Relaxed structures: Sc4SeS3

One point defect at a time was put into Sc4SeS3: Se vacancy; S-on-Se antisite; Se interstitial. The perfect cell has 32 atoms. Its lattice was held, and the atoms relaxed.

A neutral Se vacancy in Sc4SeS3 (Cmmm), 32-atom cell, relaxed in r2SCAN:
{"group": "Immm", "cell": {"a": 7.482, "b": 10.554, "c": 14.886}, "sites": [["S", "2a", 0, 0, 0], ["S", "2c", 0, 0, 0.5], ["S", "4i", 0, 0, 0.2458], ["S", "16o", 0.2477, 0.2504, 0.3754], ["Sc", "4g", 0, 0.2374, 0], ["Sc", "4h", 0, 0.2417, 0.5], ["Sc", "8l", 0, 0.2392, 0.2476], ["Sc", "8m", 0.2288, 0, 0.3725], ["Sc", "8m", 0.2333, 0, 0.1226], ["Se", "2d", 0, 0.5, 0], ["Se", "4j", 0, 0.5, 0.2525]]}

A neutral Se vacancy in Sc4SeS3 (Cmmm), 32-atom cell, relaxed in PBEsol:
{"group": "Immm", "cell": {"a": 7.398, "b": 10.428, "c": 14.695}, "sites": [["S", "2a", 0, 0, 0], ["S", "2c", 0, 0, 0.5], ["S", "4i", 0, 0, 0.246], ["S", "16o", 0.2477, 0.2505, 0.3755], ["Sc", "4g", 0, 0.2379, 0], ["Sc", "4h", 0, 0.2403, 0.5], ["Sc", "8l", 0, 0.2399, 0.2477], ["Sc", "8m", 0.2299, 0, 0.3723], ["Sc", "8m", 0.233, 0, 0.1234], ["Se", "2d", 0, 0.5, 0], ["Se", "4j", 0, 0.5, 0.2525]]}

A neutral S-on-Se antisite in Sc4SeS3 (Cmmm), 32-atom cell, relaxed in r2SCAN:
{"group": "Immm", "cell": {"a": 7.482, "b": 10.554, "c": 14.886}, "sites": [["S", "2a", 0, 0, 0], ["S", "2b", 0, 0.5, 0.5], ["S", "2c", 0, 0, 0.5], ["S", "4i", 0, 0, 0.2469], ["S", "16o", 0.2496, 0.25, 0.375], ["Sc", "4g", 0, 0.2381, 0], ["Sc", "4h", 0, 0.2436, 0.5], ["Sc", "8l", 0, 0.2385, 0.2499], ["Sc", "8m", 0.2265, 0, 0.3748], ["Sc", "8m", 0.235, 0, 0.121], ["Se", "2d", 0, 0.5, 0], ["Se", "4j", 0, 0.5, 0.2501]]}

A neutral S-on-Se antisite in Sc4SeS3 (Cmmm), 32-atom cell, relaxed in PBEsol:
{"group": "Immm", "cell": {"a": 7.398, "b": 10.428, "c": 14.695}, "sites": [["S", "2a", 0, 0, 0], ["S", "2b", 0, 0.5, 0.5], ["S", "2c", 0, 0, 0.5], ["S", "4i", 0, 0, 0.2466], ["S", "16o", 0.2497, 0.2499, 0.375], ["Sc", "4g", 0, 0.2389, 0], ["Sc", "4h", 0, 0.2448, 0.5], ["Sc", "8l", 0, 0.239, 0.2499], ["Sc", "8m", 0.2271, 0, 0.3746], ["Sc", "8m", 0.2364, 0, 0.1209], ["Se", "2d", 0, 0.5, 0], ["Se", "4j", 0, 0.5, 0.2499]]}
